Crystal record: SnGeTiO6 (P2)

SnGeTiO6 was built from SnGeSiO6 (P2; itself made from SiO2 by substitution) by replacing Si by Ti.

VASP relaxed the cell in PBEsol, with PBE PAW potentials (O, Ti_sv, Ge_d, Sn_d), a 520 eV cutoff, Gaussian smearing of 0.02 eV. A copy was also relaxed with the machine-learned potential SevenNet-0.

Computing times, on virtual CPUs of a shared server
Method | k-points | One run
PBEsol (VASP) | 5×4×5 | 3.5 min on 1 CPU
SevenNet-0 | n/a | under 1 s on 1 CPU
One run is the wall time to compute the 9-atom cell from scratch, at fixed geometry with those k-points, plus any analysis of its bands, orbitals and charges, which differs between methods.

A machine-learned potential finds that this structure, once disturbed, distorts and gains at least 23 meV per atom.

Property | Method and value
Band gap (eV) | PBEsol gives 3.31
Formation energy (eV/atom) | PBEsol gives −2.009, SevenNet-0 gives −2.015
Volume per atom (Å³) | PBEsol gives 19.62, SevenNet-0 gives 20.05
Harmonic-mean electron mass (m_e) | PBEsol gives 1.491

In PBEsol the gap is direct; the valence edge is mainly O p; the conduction edge is mainly O p, Sn s and O s. mBJ in the program VASP has no result, as it failed a test of convergence.

At 0 K, SevenNet-0 finds it unstable, with imaginary vibration at the zone centre (down to 69i cm⁻¹).

The crystal is monoclinic (P2). Its primitive cell in fractional coordinates:
a, b, c = 5.674, 6.248, 5.681 Å; α, β, γ = 90°, 118.73°, 90°
O 0.7717 0.5063 0.5538
O 0.1909 0.1712 0.7865
O 0.6176 0.823 0.7898
O 0.2283 0.5063 0.4462
O 0.8091 0.1712 0.2135
O 0.3824 0.823 0.2102
Ti 0 0.3392 0.5
Ge 0.5 0.6674 0.5
Sn 0.5 0.9925 0

Ti has 4 O at 1.80 Å; Sn has 4 O at 1.94 Å; Ge has 4 O at 1.74 Å.